Relaxed structures: RhSb3S8

Sheets with different numbers of (0001) layers were taken from layered RhSb3S8, stacked as in the bulk. Indices refer to the conventional cell of the ordered crystal (R-3m). Each sheet stands free in vacuum, and its atoms and in-plane lattice relaxed.

A sheet of RhSb3S8 (R-3m), 1 layer, relaxed in r2SCAN+D3(BJ) (VASP):
12
Lattice="7.2265 0 0 -3.6132 6.2583 0 0 0 16.1671" pbc="T T F"
S 3.613 2.086 6.527
S 0 1.931 6.675
S -1.941 5.293 6.675
S 1.941 5.293 6.675
Rh 0 0 8.084
Sb 3.613 0 8.084
Sb -1.807 3.129 8.084
Sb 1.807 3.129 8.084
S 1.672 0.965 9.492
S 5.554 0.965 9.492
S 3.613 4.328 9.492
S 0 4.172 9.64

A sheet of RhSb3S8 (R-3m), 1 layer, relaxed in rev-vdW-DF2 (VASP):
12
Lattice="7.2773 0 0 -3.6386 6.3023 0 0 0 16.1671" pbc="T T F"
S 3.639 2.101 6.505
S 0 1.926 6.665
S -1.971 5.339 6.665
S 1.971 5.339 6.665
Rh 0 0 8.084
Sb 3.639 0 8.084
Sb -1.819 3.151 8.084
Sb 1.819 3.151 8.084
S 1.668 0.963 9.502
S 5.609 0.963 9.502
S 3.639 4.376 9.502
S 0 4.202 9.662

A sheet of RhSb3S8 (R-3m), 2 layers, relaxed in r2SCAN+D3(BJ) (VASP):
24
Lattice="7.2272 0 0 -3.6136 6.2589 0 0 0 21.8565" pbc="T T F"
S 3.614 2.086 6.481
S 0 1.927 6.646
S -1.945 5.295 6.646
S 1.945 5.295 6.646
Sb 3.614 0.002 8.047
Sb 1.808 3.129 8.047
Sb 5.419 3.129 8.047
Rh 0 0 8.068
S 1.678 0.969 9.466
S 5.549 0.969 9.466
S 3.614 4.321 9.466
S 0 4.173 9.597
S 0 0 12.26
S -1.678 3.204 12.39
S 1.678 3.204 12.39
S 0 6.11 12.39
Sb 1.808 1.044 13.81
Sb 5.419 1.044 13.81
Rh 0 4.173 13.788
Sb 3.614 4.171 13.81
S 0 2.245 15.21
S -1.669 5.136 15.21
S 1.669 5.136 15.21
S 3.614 2.086 15.375

A sheet of RhSb3S8 (R-3m), 2 layers, relaxed in rev-vdW-DF2 (VASP):
24
Lattice="7.2847 0 0 -3.6424 6.3088 0 0 0 21.8565" pbc="T T F"
S 3.642 2.103 6.49
S 0 1.921 6.677
S -1.979 5.348 6.677
S 1.979 5.348 6.677
Rh 0 0 8.115
Sb 3.642 0.003 8.082
Sb 1.824 3.153 8.082
Sb 5.461 3.153 8.082
S 1.679 0.969 9.521
S 5.606 0.969 9.521
S 3.642 4.37 9.521
S 0 4.206 9.657
S 0 0 12.199
S -1.679 3.236 12.335
S 1.679 3.236 12.335
S 0 6.145 12.335
Rh 0 4.206 13.741
Sb 1.824 1.053 13.775
Sb 5.461 1.053 13.775
Sb 3.642 4.203 13.775
S 0 2.285 15.18
S -1.664 5.166 15.18
S 1.664 5.166 15.18
S 3.642 2.103 15.366
